Cu2PF (P-4m2)

This crystal was built from Cu2NF (C2; itself made from CuO by substitution) by replacing N by P.

Structure relaxed by PBE in the program VASP. Relaxed separately: the machine-learned potential PET-MAD-S 1.6 and PBE+D3(BJ) (GPAW).

Computing times, on virtual CPUs of a shared server
Method | k-points | One run
PBE (VASP) | 11×11×6 | not given
PBE+D3(BJ) (GPAW) | 11×11×6 | 95 s on 2 CPUs
r2SCAN+D3(BJ) (GPAW) | 11×11×6 | 4.2 min on 2 CPUs
PET-MAD-S 1.6 | n/a | under 1 s on 1 CPU
One run is the wall time to compute the 4-atom cell from scratch, at fixed geometry with those k-points, plus any analysis of its bands, orbitals and charges, which differs between methods.

A machine-learned potential finds that this structure, once disturbed, distorts and gains at least 70 meV per atom. The density of states is a broadened average over interpolated bands, and can be 20% or more from the value at the Fermi level itself. The formation energy's elemental references include orthorhombic P. The Fermi velocity is from interpolated bands, which at times puts it 10 to 20% too low.

Property | Method and value
Formation energy (eV/atom) | PBE gives −0.463, PET-MAD-S 1.6 gives −0.517, PBE+D3(BJ) gives −0.382
Volume per atom (Å³) | PBE gives 14.72, PET-MAD-S 1.6 gives 13.89, PBE+D3(BJ) gives 13.56
Density of states at E_F (states/eV per atom) | PBE gives 0.28, PBE+D3(BJ) gives 0.26
Highest phonon at Γ (cm⁻¹) | PBE gives 396, PET-MAD-S 1.6 gives 423
Mean Fermi velocity (10⁵ m/s) | PBE gives 5.8, PBE+D3(BJ) gives 6.2

It has no band gap in PBE, and the states at the Fermi level are mainly Cu d and P p.

At 0 K, PBE finds it unstable, with imaginary vibration at the zone centre (down to 37i cm⁻¹).

data_Cu2PF
_symmetry_space_group_name_H-M 'P-4m2'
_symmetry_Int_Tables_number 115
_cell_length_a 3.008
_cell_length_b 3.008
_cell_length_c 6.508
_cell_angle_alpha 90
_cell_angle_beta 90
_cell_angle_gamma 90
loop_
_atom_site_label
_atom_site_fract_x
_atom_site_fract_y
_atom_site_fract_z
P1 0.5 0.5 0.5
F1 0.5 0.5 0
Cu1 0 0.5 0.2466